Relaxed structures: ZrCoGe

Superlattices of ZrCoGe and ZrNiGe were built with (010) interfaces. Each has n planes of Co and then n of Ni, and n was varied. Each stands free: its atoms and lattice relaxed, so the two kinds of layer share one in-plane lattice. The two pure crystals are given unstrained, in the same structure.

ZrCoGe (Pnma), relaxed in r2SCAN+rVV10:
{"group": "Pnma", "cell": {"a": 6.52, "b": 3.913, "c": 7.155}, "sites": [["Co", "4c", 0.1402, 0.75, 0.5697], ["Ge", "4c", 0.2249, 0.25, 0.3966], ["Zr", "4c", 0.0063, 0.75, 0.2007]]}

Zr2CoNiGe2 (Pmc21), 1 + 1 superlattice, relaxed in PBEsol:
{"group": "Pmc2_1", "cell": {"a": 3.856, "b": 7.241, "c": 6.501}, "sites": [["Co", "2a", 0, 0.3135, 0.8633], ["Ge", "2a", 0, 0.3634, 0.2275], ["Ge", "2b", 0.5, 0.1433, 0.7699], ["Ni", "2b", 0.5, 0.1846, 0.1436], ["Zr", "2a", 0, 0.0582, 0.4837], ["Zr", "2b", 0.5, 0.4445, 0.5119]]}

Zr2CoNiGe2 (Pmc21), 1 + 1 superlattice, relaxed in r2SCAN+rVV10:
{"group": "Pmc2_1", "cell": {"a": 3.871, "b": 7.256, "c": 6.541}, "sites": [["Co", "2a", 0, 0.3134, 0.8656], ["Ge", "2a", 0, 0.3621, 0.228], ["Ge", "2b", 0.5, 0.1447, 0.7693], ["Ni", "2b", 0.5, 0.1843, 0.1419], ["Zr", "2a", 0, 0.0571, 0.4843], ["Zr", "2b", 0.5, 0.4461, 0.5109]]}

Zr2CoNiGe2 (Pmc21), 1 + 1 superlattice, relaxed in HSE06:
{"group": "Pmc2_1", "cell": {"a": 3.866, "b": 7.243, "c": 6.573}, "sites": [["Co", "2a", 0, 0.3116, 0.8724], ["Ge", "2a", 0, 0.3614, 0.2309], ["Ge", "2b", 0.5, 0.1466, 0.7652], ["Ni", "2b", 0.5, 0.1847, 0.1371], ["Zr", "2a", 0, 0.0553, 0.4836], ["Zr", "2b", 0.5, 0.4497, 0.5108]]}

Zr2CoNiGe2 (P21/c), 2 + 2 superlattice, relaxed in PBEsol:
{"group": "P2_1/c", "cell": {"a": 7.726, "b": 7.237, "c": 6.491, "beta": 90.08}, "sites": [["Co", "4e", 0.1231, 0.5654, 0.8607], ["Ge", "4e", 0.1235, 0.6122, 0.2276], ["Ge", "4e", 0.3739, 0.1074, 0.2719], ["Ni", "4e", 0.3725, 0.0651, 0.6453], ["Zr", "4e", 0.1238, 0.1928, 0.9851], ["Zr", "4e", 0.374, 0.694, 0.512]]}

Zr2CoNiGe2 (P21/c), 2 + 2 superlattice, relaxed in r2SCAN+rVV10:
{"group": "P2_1/c", "cell": {"a": 7.761, "b": 7.248, "c": 6.529, "beta": 90.09}, "sites": [["Co", "4e", 0.1231, 0.5657, 0.8625], ["Ge", "4e", 0.1236, 0.6106, 0.228], ["Ge", "4e", 0.3741, 0.106, 0.2715], ["Ni", "4e", 0.3724, 0.0655, 0.6439], ["Zr", "4e", 0.1236, 0.1947, 0.9863], ["Zr", "4e", 0.3738, 0.6953, 0.511]]}

Zr2CoNiGe2 (P21/c), 2 + 2 superlattice, relaxed in HSE06:
{"group": "P2_1/c", "cell": {"a": 7.781, "b": 7.218, "c": 6.557, "beta": 90.15}, "sites": [["Co", "4e", 0.1228, 0.5643, 0.8691], ["Ge", "4e", 0.1235, 0.6092, 0.2309], ["Ge", "4e", 0.3741, 0.1037, 0.2685], ["Ni", "4e", 0.3716, 0.066, 0.641], ["Zr", "4e", 0.1231, 0.1984, 0.9876], ["Zr", "4e", 0.3734, 0.6995, 0.5097]]}

ZrNiGe (Pnma), relaxed in r2SCAN:
{"group": "Pnma", "cell": {"a": 6.561, "b": 3.878, "c": 7.329}, "sites": [["Ge", "4c", 0.2325, 0.25, 0.3873], ["Ni", "4c", 0.1392, 0.75, 0.5624], ["Zr", "4c", 0.0166, 0.75, 0.1914]]}

ZrNiGe (Pnma), relaxed in PBEsol:
{"group": "Pnma", "cell": {"a": 6.503, "b": 3.851, "c": 7.296}, "sites": [["Ge", "4c", 0.232, 0.25, 0.386], ["Ni", "4c", 0.1404, 0.75, 0.5622], ["Zr", "4c", 0.0175, 0.75, 0.19]]}

ZrNiGe (Pnma), relaxed in r2SCAN+rVV10:
{"group": "Pnma", "cell": {"a": 6.539, "b": 3.868, "c": 7.308}, "sites": [["Ge", "4c", 0.2322, 0.25, 0.3872], ["Ni", "4c", 0.1397, 0.75, 0.5625], ["Zr", "4c", 0.0165, 0.75, 0.1912]]}

ZrNiGe (Pnma), relaxed in HSE06:
{"group": "Pnma", "cell": {"a": 6.557, "b": 3.87, "c": 7.312}, "sites": [["Ge", "4c", 0.234, 0.25, 0.3865], ["Ni", "4c", 0.1393, 0.75, 0.5621], ["Zr", "4c", 0.0169, 0.75, 0.1924]]}
